Relaxed structures: Cu3BiO4

One point defect at a time was put into Cu3BiO4: Bi vacancy; H interstitial. The perfect cell has 32 atoms. Its lattice was held, and the atoms relaxed.

Cu3BiO4 (Pm-3n), relaxed in r2SCAN:
{"group": "Pm-3n", "cell": {"a": 5.693}, "sites": [["Bi", "2a", 0, 0, 0], ["Cu", "6d", 0, 0.25, 0.5], ["O", "8e", 0.25, 0.25, 0.25]]}

Cu3BiO4 (Pm-3n), relaxed in PBEsol:
{"group": "Pm-3n", "cell": {"a": 5.67}, "sites": [["Bi", "2a", 0, 0, 0], ["Cu", "6d", 0, 0.25, 0.5], ["O", "8e", 0.25, 0.25, 0.25]]}

A neutral Bi vacancy in Cu3BiO4 (Pm-3n), 32-atom cell, relaxed in r2SCAN:
{"group": "Fm-3", "cell": {"a": 11.387}, "sites": [["Bi", "4b", 0, 0, 0.5], ["Bi", "8c", 0.25, 0.25, 0.25], ["Cu", "48h", 0, 0.2435, 0.1204], ["O", "32f", 0.1243, 0.1243, 0.3757], ["O", "32f", 0.1275, 0.1275, 0.1275]]}

A neutral Bi vacancy in Cu3BiO4 (Pm-3n), 32-atom cell, relaxed in PBEsol:
{"group": "Fm-3", "cell": {"a": 11.341}, "sites": [["Bi", "4b", 0, 0, 0.5], ["Bi", "8c", 0.25, 0.25, 0.25], ["Cu", "48h", 0, 0.2436, 0.1204], ["O", "32f", 0.1244, 0.1244, 0.3756], ["O", "32f", 0.1274, 0.1274, 0.1274]]}

A neutral H interstitial in Cu3BiO4 (Pm-3n), 32-atom cell, relaxed in r2SCAN:
33
Lattice="0 -5.6933 -5.6933 -5.6933 5.6933 0 0 5.6933 -5.6933" pbc="T T T"
O -1.436 1.511 -10.006
O -4.231 4.386 -9.909
Cu -4.27 5.943 -8.79
Bi -2.793 2.799 -8.662
Cu -1.362 0.018 -8.552
H -4.27 4.696 -7.543
O -4.307 1.356 -7.218
O -1.43 1.412 -7.169
Cu -0.014 2.836 -7.154
O -4.309 7.063 -7.233
Cu -0.076 -2.924 -7.131
O -1.437 -1.449 -7.11
O -1.41 4.264 -7.091
O -4.27 3.993 -6.84
Cu -2.849 1.487 -5.803
Cu -2.861 7.117 -5.782
Cu -2.833 -1.386 -5.683
Bi -0.053 0.122 -5.645
Cu -2.771 4.285 -5.616
O -4.27 1.682 -4.528
O -1.411 1.466 -4.358
O -4.27 7.234 -4.388
O -1.416 -1.371 -4.259
Cu -5.69 2.957 -4.333
Cu -5.679 8.629 -4.27
O -1.395 4.314 -4.213
O -4.233 4.372 -4.203
Cu -1.485 0.012 -2.865
Bi -2.866 2.943 -2.867
Cu -4.27 5.725 -2.878
O -1.452 1.366 -1.467
O -4.27 4.213 -1.367
Bi -5.674 5.714 -0.097

A neutral H interstitial in Cu3BiO4 (Pm-3n), 32-atom cell, relaxed in PBEsol:
33
Lattice="0 -5.6703 -5.6703 -5.6703 5.6703 0 0 5.6703 -5.6703" pbc="T T T"
O -1.422 1.491 -9.97
O -4.219 4.368 -9.871
Cu -4.253 5.928 -8.764
Bi -2.792 2.792 -8.6
Cu -1.356 0.02 -8.517
H -4.253 4.696 -7.531
O -4.275 1.361 -7.193
O -4.286 7.036 -7.203
Cu -0.074 -2.915 -7.103
O -1.424 -1.435 -7.08
O -1.42 1.414 -7.144
Cu -0.01 2.826 -7.123
O -1.411 4.245 -7.07
O -4.253 3.978 -6.813
Cu -2.829 1.477 -5.778
Cu -2.825 -1.382 -5.661
Cu -2.851 7.092 -5.75
Bi -0.043 0.095 -5.627
Cu -2.761 4.268 -5.59
O -4.253 1.677 -4.512
O -4.253 7.196 -4.361
Cu -0.006 -2.728 -4.312
O -1.413 1.465 -4.327
Cu -5.655 8.585 -4.257
O -1.415 -1.361 -4.249
O -1.378 4.3 -4.204
O -4.23 4.357 -4.196
Cu -1.48 0.011 -2.855
Bi -2.847 2.912 -2.856
Cu -4.253 5.697 -2.862
O -1.458 1.369 -1.465
O -4.253 4.2 -1.365
Bi -5.659 5.691 -0.077
